Relaxed structures: AlNb2

Films of AlNb2 with (11-20) faces were cut to different thicknesses. Each has the bulk's composition, and bare surfaces. The in-plane lattice was held at the bulk's, and all atoms relaxed.

The (11-20) surface of AlNb2 (P63/mmc), 4.6 Å film, relaxed in PBEsol (GPAW):
12
Lattice="5.4209 0 0 0 8.0258 0 0 0 15.3173" pbc="T T F"
Al 4.066 1.453 6.235
Al 1.355 6.573 6.235
Nb 1.355 1.275 6.702
Nb 0 4.013 6.717
Nb 2.71 4.013 6.717
Nb 4.066 6.751 6.702
Nb 0 0 8.6
Nb 2.71 0 8.6
Nb 4.066 2.738 8.615
Nb 1.355 5.288 8.615
Al 1.355 2.56 9.082
Al 4.066 5.466 9.082

The (11-20) surface of AlNb2 (P63/mmc), 7.0 Å film, relaxed in PBEsol (GPAW):
18
Lattice="5.4209 0 0 0 8.0258 0 0 0 17.6346" pbc="T T F"
Al 4.066 1.464 6.187
Al 1.355 6.561 6.187
Nb 1.355 1.26 6.705
Nb 0 4.013 6.683
Nb 2.71 4.013 6.683
Nb 4.066 6.766 6.705
Nb 0 0 8.817
Nb 2.71 0 8.817
Nb 4.066 2.426 8.817
Al 1.355 2.837 8.817
Al 4.066 5.188 8.817
Nb 1.355 5.6 8.817
Nb 1.355 1.26 10.93
Nb 4.066 6.766 10.93
Nb 0 4.013 10.952
Nb 2.71 4.013 10.952
Al 4.066 1.464 11.448
Al 1.355 6.561 11.448

The (11-20) surface of AlNb2 (P63/mmc), 9.3 Å film, relaxed in PBEsol (GPAW):
24
Lattice="5.4209 0 0 0 8.0258 0 0 0 19.952" pbc="T T F"
Al 4.066 1.447 6.161
Al 1.355 6.579 6.161
Nb 1.355 1.272 6.707
Nb 0 4.013 6.67
Nb 2.71 4.013 6.67
Nb 4.066 6.754 6.707
Nb 4.066 2.566 8.676
Nb 1.355 5.46 8.676
Nb 0 0 8.78
Nb 2.71 0 8.78
Al 1.355 2.726 8.893
Al 4.066 5.3 8.893
Al 4.066 1.287 11.059
Al 1.355 6.739 11.059
Nb 0 4.013 11.172
Nb 2.71 4.013 11.172
Nb 1.355 1.447 11.275
Nb 4.066 6.579 11.275
Nb 4.066 2.741 13.245
Nb 1.355 5.284 13.245
Nb 0 0 13.282
Nb 2.71 0 13.282
Al 1.355 2.566 13.791
Al 4.066 5.46 13.791
